Relaxed structures: CoAl6Si2

The amount of Ge in CoAl6Si2 was varied, by putting it in place of one Si atom in cells of 54, 27 and 18 atoms. In each cell the atoms and the lattice relaxed.

CoAl6Si2 (P-62m), relaxed in PBEsol:
{"group": "P-62m", "cell": {"a": 6.56, "c": 3.643}, "sites": [["Al", "3f", 0, 0.3768, 0], ["Al", "3g", 0, 0.7544, 0.5], ["Co", "1a", 0, 0, 0], ["Si", "2d", "1/3", "2/3", 0.5]]}

CoAl6Si2 (P-62m), relaxed in HSE06:
{"group": "P-62m", "cell": {"a": 6.552, "c": 3.661}, "sites": [["Al", "3f", 0, 0.3734, 0], ["Al", "3g", 0, 0.7554, 0.5], ["Co", "1a", 0, 0, 0], ["Si", "2d", "1/3", "2/3", 0.5]]}

Ge substituting for Si in CoAl6Si2 (P-62m), 8.33% Ge, relaxed in r2SCAN:
{"group": "R3", "cell": {"a": 11.364, "c": 21.938}, "sites": [["Al", "9b", 0.0829, 0.8755, 0.3332], ["Al", "9b", 0.0833, 0.8747, 0.5001], ["Al", "9b", 0.0836, 0.8766, 0.8334], ["Al", "9b", 0.0837, 0.8753, 0.6667], ["Al", "9b", 0.0845, 0.8717, 0.1672], ["Al", "9b", 0.0848, 0.8721, 0.9994], ["Al", "9b", 0.1614, 0.4132, 0.7501], ["Al", "9b", 0.1636, 0.4158, 0.916], ["Al", "9b", 0.1637, 0.4158, 0.0833], ["Al", "9b", 0.1637, 0.4153, 0.5836], ["Al", "9b", 0.1638, 0.4157, 0.2503], ["Al", "9b", 0.1644, 0.4147, 0.4165], ["Co", "9b", 0.0003, 0.3342, 0.1667], ["Co", "9b", 0.0003, 0.334, 0.9999], ["Ge", "3a", 0, 0, 0.0832], ["Si", "3a", 0, 0, 0.2493], ["Si", "3a", 0, 0, 0.417], ["Si", "3a", 0, 0, 0.5833], ["Si", "3a", 0, 0, 0.7499], ["Si", "3a", 0, 0, 0.9176], ["Si", "9b", 0, 0.6667, 0.9167], ["Si", "9b", 0.0007, 0.6668, 0.75]]}

Ge substituting for Si in CoAl6Si2 (P-62m), 8.33% Ge, relaxed in PBEsol:
{"group": "R3", "cell": {"a": 11.385, "c": 21.824}, "sites": [["Al", "9b", 0.0817, 0.8748, 0.9998], ["Al", "9b", 0.082, 0.8741, 0.1668], ["Al", "9b", 0.082, 0.8755, 0.5001], ["Al", "9b", 0.0821, 0.8745, 0.3333], ["Al", "9b", 0.0831, 0.8715, 0.8338], ["Al", "9b", 0.0833, 0.8718, 0.6661], ["Al", "9b", 0.162, 0.4133, 0.4167], ["Al", "9b", 0.164, 0.4158, 0.75], ["Al", "9b", 0.1641, 0.4159, 0.5827], ["Al", "9b", 0.1641, 0.4158, 0.917], ["Al", "9b", 0.1641, 0.4155, 0.2502], ["Al", "9b", 0.1647, 0.415, 0.0832], ["Co", "9b", 0.0002, 0.3341, 0.8334], ["Co", "9b", 0.0003, 0.3331, 0.9999], ["Ge", "3a", 0, 0, 0.75], ["Si", "3a", 0, 0, 0.0835], ["Si", "3a", 0, 0, 0.2499], ["Si", "3a", 0, 0, 0.4165], ["Si", "3a", 0, 0, 0.5842], ["Si", "3a", 0, 0, 0.9159], ["Si", "9b", 0.0001, 0.6667, 0.9167], ["Si", "9b", 0.0005, 0.6667, 0.4167]]}

Ge substituting for Si in CoAl6Si2 (P-62m), 8.33% Ge, relaxed in HSE06:
{"group": "R3", "cell": {"a": 11.366, "c": 21.949}, "sites": [["Al", "9b", 0.0837, 0.8759, 0.3332], ["Al", "9b", 0.0841, 0.8752, 0.5001], ["Al", "9b", 0.0843, 0.8768, 0.8334], ["Al", "9b", 0.0843, 0.8756, 0.6667], ["Al", "9b", 0.0851, 0.8724, 0.1671], ["Al", "9b", 0.0855, 0.8727, 0.9995], ["Al", "9b", 0.1611, 0.4129, 0.7501], ["Al", "9b", 0.1633, 0.4156, 0.916], ["Al", "9b", 0.1633, 0.4156, 0.0833], ["Al", "9b", 0.1634, 0.4151, 0.5836], ["Al", "9b", 0.1634, 0.4154, 0.2503], ["Al", "9b", 0.1641, 0.4146, 0.4165], ["Co", "9b", 0.0003, 0.3341, 0.1667], ["Co", "9b", 0.0003, 0.334, 0.9999], ["Ge", "3a", 0, 0, 0.0833], ["Si", "3a", 0, 0, 0.2493], ["Si", "3a", 0, 0, 0.4169], ["Si", "3a", 0, 0, 0.5833], ["Si", "3a", 0, 0, 0.7499], ["Si", "3a", 0, 0, 0.9176], ["Si", "9b", 0, 0.6667, 0.9167], ["Si", "9b", 0.0006, 0.6667, 0.75]]}

Ge substituting for Si in CoAl6Si2 (P-62m), 16.7% Ge, relaxed in r2SCAN:
{"group": "R3", "cell": {"a": 11.358, "c": 11.032}, "sites": [["Al", "9b", 0.0801, 0.4943, 0.1676], ["Al", "9b", 0.0809, 0.2511, 0.1672], ["Al", "9b", 0.0817, 0.497, 0.4986], ["Al", "9b", 0.2053, 0.7517, 0.9991], ["Al", "9b", 0.2055, 0.7518, 0.3344], ["Al", "9b", 0.2064, 0.1227, 0.9998], ["Co", "9b", 0.0003, 0.3341, 0.6667], ["Ge", "3a", 0, 0, 0.4994], ["Si", "3a", 0, 0, 0.1689], ["Si", "3a", 0, 0, 0.8317], ["Si", "9b", 0.0001, 0.6673, 0.5]]}

Ge substituting for Si in CoAl6Si2 (P-62m), 16.7% Ge, relaxed in PBEsol:
{"group": "R3", "cell": {"a": 11.376, "c": 10.975}, "sites": [["Al", "9b", 0.08, 0.4947, 0.8342], ["Al", "9b", 0.0812, 0.2511, 0.8339], ["Al", "9b", 0.0818, 0.4974, 0.1654], ["Al", "9b", 0.205, 0.7502, 0.6658], ["Al", "9b", 0.2053, 0.7502, 0.001], ["Al", "9b", 0.2059, 0.1238, 0.6666], ["Co", "9b", 0.0004, 0.3341, 0.3334], ["Ge", "3a", 0, 0, 0.1659], ["Si", "3a", 0, 0, 0.498], ["Si", "3a", 0, 0, 0.8351], ["Si", "9b", 0.0001, 0.6672, 0.1667]]}

Ge substituting for Si in CoAl6Si2 (P-62m), 16.7% Ge, relaxed in HSE06:
{"group": "R3", "cell": {"a": 11.363, "c": 11.028}, "sites": [["Al", "9b", 0.0798, 0.4941, 0.8342], ["Al", "9b", 0.0808, 0.2513, 0.8339], ["Al", "9b", 0.0815, 0.4968, 0.1652], ["Al", "9b", 0.206, 0.7525, 0.6659], ["Al", "9b", 0.2062, 0.7524, 0.0008], ["Al", "9b", 0.2069, 0.1225, 0.6665], ["Co", "9b", 0.0003, 0.334, 0.3334], ["Ge", "3a", 0, 0, 0.1661], ["Si", "3a", 0, 0, 0.4984], ["Si", "3a", 0, 0, 0.8354], ["Si", "9b", 0.0001, 0.6672, 0.1666]]}

Ge substituting for Si in CoAl6Si2 (P-62m), 25% Ge, relaxed in r2SCAN:
{"group": "P-6", "cell": {"a": 6.565, "c": 7.361}, "sites": [["Al", "3j", 0.4254, 0.3355, 0], ["Al", "3k", 0.4208, 0.331, 0.5], ["Al", "6l", 0.0419, 0.339, 0.2523], ["Co", "2i", "2/3", "1/3", 0.2505], ["Ge", "1a", 0, 0, 0], ["Si", "1b", 0, 0, 0.5], ["Si", "1c", "1/3", "2/3", 0], ["Si", "1d", "1/3", "2/3", 0.5]]}

Ge substituting for Si in CoAl6Si2 (P-62m), 25% Ge, relaxed in PBEsol:
18
Lattice="3.2887 -5.6961 0 3.2887 5.6961 0 0 0 7.3174" pbc="T T T"
Al 2.502 -4.304 1.829
Si 3.289 -1.899 1.829
Al 5.765 -1.378 1.829
Al 1.599 -0.014 1.829
Ge 3.289 1.899 1.83
Al 4.498 -3.546 3.675
Al 1.257 -2.122 3.675
Co 0 0 3.662
Al 4.111 -0.028 3.675
Si 3.289 -1.899 5.488
Al 1.615 0.011 5.488
Al 5.76 1.393 5.488
Si 3.289 1.899 5.489
Al 2.491 4.292 5.488
Al 4.498 -3.546 7.301
Al 1.257 -2.122 7.301
Co 0 0 7.313
Al 4.111 -0.028 7.301

Ge substituting for Si in CoAl6Si2 (P-62m), 25% Ge, relaxed in HSE06:
{"group": "P-6", "cell": {"a": 6.57, "c": 7.351}, "sites": [["Al", "3j", 0.4258, 0.3358, 0], ["Al", "3k", 0.4212, 0.3313, 0.5], ["Al", "6l", 0.0407, 0.3382, 0.252], ["Co", "2i", "2/3", "1/3", 0.2505], ["Ge", "1a", 0, 0, 0], ["Si", "1b", 0, 0, 0.5], ["Si", "1c", "1/3", "2/3", 0], ["Si", "1d", "1/3", "2/3", 0.5]]}
